Relaxed structures: Ga2SeS

In a sheet of Ga2SeS, every Ga atom was replaced by Al or In. Each began in the structure of Ga2SeS, and the atoms and the in-plane lattice relaxed within its symmetry.

A sheet of Ga2SeS, relaxed in PBEsol (VASP):
4
Lattice="3.652 0 0 -1.826 3.1627 0 0 0 17.7317" pbc="T T F"
Se 0 0 6.518
Ga 0 2.108 7.735
Ga 0 2.108 10.166
S 0 0 11.214

A sheet of In2SeS, relaxed in PBEsol (VASP):
4
Lattice="3.9188 0 0 -1.9594 3.3938 0 0 0 18.3228" pbc="T T F"
Se 0 0 6.538
In 0 2.263 7.866
In 0 2.263 10.641
S 0 0 11.787

A sheet of Al2SeS, held on the lattice of Ga2SeS, relaxed in PBEsol (VASP):
4
Lattice="3.6518 0 0 -1.8259 3.1625 0 0 0 17.7317" pbc="T T F"
Se 0 0 6.455
Al 0 2.108 7.663
Al 0 2.108 10.246
S 0 0 11.269
